Relaxed structures: Co9ZnGa2

Biaxial strain was applied to Co9ZnGa2 in the (001) plane. Positive strain is tensile. The atoms and the rest of the lattice relaxed, so that the only stress is the imposed one.

Co9ZnGa2 (P4/mmm), spin-polarized, relaxed in PBEsol (VASP):
{"group": "P4/mmm", "cell": {"a": 3.535, "c": 10.59}, "sites": [["Co", "1a", 0, 0, 0], ["Co", "2e", 0, 0.5, 0.5], ["Co", "2g", 0, 0, 0.3338], ["Co", "4i", 0, 0.5, 0.1658], ["Ga", "2h", 0.5, 0.5, 0.3335], ["Zn", "1c", 0.5, 0.5, 0]]}

Co9ZnGa2 (P4/mmm), -1.5% biaxial strain in the (001) plane, spin-polarized, relaxed in PBEsol (VASP):
{"group": "P4/mmm", "cell": {"a": 3.482, "c": 10.84}, "sites": [["Co", "1a", 0, 0, 0], ["Co", "2e", 0, 0.5, 0.5], ["Co", "2g", 0, 0, 0.3337], ["Co", "4i", 0, 0.5, 0.1656], ["Ga", "2h", 0.5, 0.5, 0.3334], ["Zn", "1c", 0.5, 0.5, 0]]}

Co9ZnGa2 (P4/mmm), -3% biaxial strain in the (001) plane, spin-polarized, relaxed in PBEsol (VASP):
{"group": "P4/mmm", "cell": {"a": 3.429, "c": 11.081}, "sites": [["Co", "1a", 0, 0, 0], ["Co", "2e", 0, 0.5, 0.5], ["Co", "2g", 0, 0, 0.3335], ["Co", "4i", 0, 0.5, 0.1654], ["Ga", "2h", 0.5, 0.5, 0.3332], ["Zn", "1c", 0.5, 0.5, 0]]}

Co9ZnGa2 (P4/mmm), -4.5% biaxial strain in the (001) plane, spin-polarized, relaxed in PBEsol (VASP):
{"group": "P4/mmm", "cell": {"a": 3.376, "c": 11.313}, "sites": [["Co", "1a", 0, 0, 0], ["Co", "2e", 0, 0.5, 0.5], ["Co", "2g", 0, 0, 0.3333], ["Co", "4i", 0, 0.5, 0.1653], ["Ga", "2h", 0.5, 0.5, 0.333], ["Zn", "1c", 0.5, 0.5, 0]]}

Co9ZnGa2 (P4/mmm), -4.5% biaxial strain in the (001) plane, other dimensions held, spin-polarized, relaxed in PBEsol (VASP):
{"group": "P4/mmm", "cell": {"a": 3.376, "c": 10.589}, "sites": [["Co", "1a", 0, 0, 0], ["Co", "2e", 0, 0.5, 0.5], ["Co", "2g", 0, 0, 0.3334], ["Co", "4i", 0, 0.5, 0.1655], ["Ga", "2h", 0.5, 0.5, 0.3332], ["Zn", "1c", 0.5, 0.5, 0]]}
